Computed properties of Ni8Au3 (C2/m)

This crystal was modelled from Ni8Cu3 (C2/m) by replacing Cu by Au.

Method
The geometry is from PBEsol (VASP, 500 eV cutoff) under symmetry constraints. Values from the machine-learned potential PET-OMat-S follow a separate relaxation.

Computing times, on virtual CPUs of a shared Intel Xeon server
Method | k-points | One run
PBEsol (VASP) | 10×10×4 | 2.7 min on 16 CPUs
PET-OMat-S | n/a | under 1 s on 1 CPU
One run is the wall time to compute the 11-atom cell from scratch, at fixed geometry with those k-points, plus any analysis of its bands, orbitals and charges, which differs between methods.

The density of states is a broadened average over interpolated bands, and can be 20% or more from the value at the Fermi level itself. The spins were started parallel, and another order may lie lower.

Structure
The crystal is monoclinic, C2/m (No. 12), with a = 8.077 Å, b = 3.700 Å, c = 9.343 Å, β = 105.4°. Its sites are Ni 4i (0.100, 0, 0.621), 4i (0.175, 0, 0.294), 4i (0.724, 0, 0.102), 4i (0.362, 0, 0.537); Au 2a (0, 0, 0), 4i (0.444, 0, 0.198).

Stability
At 0 K, PET-OMat-S finds no imaginary vibration in a supercell of 44 atoms. In PBEsol it is unstable against its elements.

Properties
Property | Method and value
Formation energy (eV/atom) | PBEsol gives 0.084, PET-OMat-S gives 0.086
Spin moment per atom (μB) | PBEsol gives 0.38
Volume per atom (Å³) | PBEsol gives 12.24, PET-OMat-S gives 12.75
Bulk modulus (GPa) | PET-OMat-S gives 179
Density of states within 0.4 eV of E_F (states/eV per atom) | PBEsol gives 1.46

It has no band gap in PBEsol, and the states at the Fermi level are mainly Ni d.